TaNb2PO10 (Pm)

TaNb2PO10 was built from TaNb2VO10 (Pm; itself made from Ta2O5 by substitution) by replacing V by P.

We optimised the atoms and lattice with plane-wave r2SCAN in VASP, keeping the symmetry. For comparison we relaxed it with PBE (VASP) and the machine-learned potential PET-OMat-S.

Computing times, on virtual CPUs of a shared server
Method | k-points | One run
r2SCAN (VASP) | 5×7×2 | 6.9 min on 1 CPU
PBE (VASP) | 5×7×2 | 4 min on 1 CPU
MS2 (VASP) | 5×7×2 | 9.4 min on 1 CPU
PET-OMat-S | n/a | under 1 s on 1 CPU
One run is the wall time to compute the 14-atom cell from scratch, at fixed geometry with those k-points, plus any analysis of its bands, orbitals and charges, which differs between methods.

A machine-learned potential finds that this structure, once disturbed, distorts and gains at least 122 meV per atom. The formation energy's elemental references include orthorhombic P.

data_TaNb2PO10
_symmetry_space_group_name_H-M 'Pm'
_symmetry_Int_Tables_number 6
_cell_length_a 5.46
_cell_length_b 3.419
_cell_length_c 11.432
_cell_angle_alpha 90
_cell_angle_beta 96
_cell_angle_gamma 90
loop_
_atom_site_label
_atom_site_fract_x
_atom_site_fract_y
_atom_site_fract_z
O1 0.2279 0 0.0996
O2 0.8857 0 0.8404
O3 0.7903 0 0.3962
O4 0.2177 0 0.614
O5 0.3507 0.5 0.2759
O6 0.6406 0.5 0.7603
O7 0.8401 0.5 0.2214
O8 0.1487 0.5 0.7901
O9 0.8941 0.5 0.9815
O10 0.5181 0.5 0.5174
P1 0.897 0.5 0.8443
Nb1 0.6424 0.5 0.368
Nb2 0.3517 0.5 0.6592
Ta1 0.0949 0.5 0.1318

At 0 K, PET-OMat-S finds it unstable, with imaginary vibration at the zone centre (down to 289i cm⁻¹).

Property | r2SCAN | PBE | PET-OMat-S
Band gap (eV) | 2.05 | 1.69 | n/a
Formation energy (eV/atom) | −2.630 | −2.437 | n/a
Volume per atom (Å³) | 15.16 | 15.65 | 15.81

In r2SCAN the gap is nearly direct; the valence edge is mainly O p; the conduction edge is mainly Nb d.